Relaxed structures: Co2Sn3

Biaxial strain was applied to Co2Sn3 in the (001) plane. Positive strain is tensile. The atoms and the rest of the lattice relaxed, so that the only stress is the imposed one.

Co2Sn3 (P-4c2), -2% biaxial strain in the (001) plane, spin-polarized, relaxed in PBEsol (VASP):
{"group": "P-4c2", "cell": {"a": 5.908, "c": 9.825}, "sites": [["Co", "2b", 0.5, 0.5, 0.25], ["Co", "2c", 0, 0, 0], ["Co", "4i", 0, 0.5, 0.3815], ["Sn", "4f", 0.1864, 0.1864, 0.75], ["Sn", "8j", 0.2254, 0.3348, 0.0837]]}

Co2Sn3 (P-4c2), -1% biaxial strain in the (001) plane, spin-polarized, relaxed in PBEsol (VASP):
{"group": "P-4c2", "cell": {"a": 5.969, "c": 9.72}, "sites": [["Co", "2b", 0.5, 0.5, 0.25], ["Co", "2c", 0, 0, 0], ["Co", "4i", 0, 0.5, 0.3799], ["Sn", "4f", 0.186, 0.186, 0.75], ["Sn", "8j", 0.2249, 0.334, 0.0836]]}

Co2Sn3 (P-4c2), +1% biaxial strain in the (001) plane, spin-polarized, relaxed in PBEsol (VASP):
{"group": "P-4c2", "cell": {"a": 6.089, "c": 9.543}, "sites": [["Co", "2b", 0.5, 0.5, 0.25], ["Co", "2c", 0, 0, 0], ["Co", "4i", 0, 0.5, 0.3769], ["Sn", "4f", 0.1851, 0.1851, 0.75], ["Sn", "8j", 0.2241, 0.3331, 0.0834]]}

Co2Sn3 (P-4c2), +2% biaxial strain in the (001) plane, spin-polarized, relaxed in PBEsol (VASP):
{"group": "P-4c2", "cell": {"a": 6.15, "c": 9.457}, "sites": [["Co", "2b", 0.5, 0.5, 0.25], ["Co", "2c", 0, 0, 0], ["Co", "4i", 0, 0.5, 0.3753], ["Sn", "4f", 0.1844, 0.1844, 0.75], ["Sn", "8j", 0.2233, 0.3328, 0.0834]]}

Co2Sn3 (P-4c2), +2% biaxial strain in the (001) plane, other dimensions held, spin-polarized, relaxed in PBEsol (VASP):
{"group": "P-4c2", "cell": {"a": 6.15, "c": 9.629}, "sites": [["Co", "2b", 0.5, 0.5, 0.25], ["Co", "2c", 0, 0, 0], ["Co", "4i", 0, 0.5, 0.378], ["Sn", "4f", 0.186, 0.186, 0.75], ["Sn", "8j", 0.2245, 0.3318, 0.0833]]}
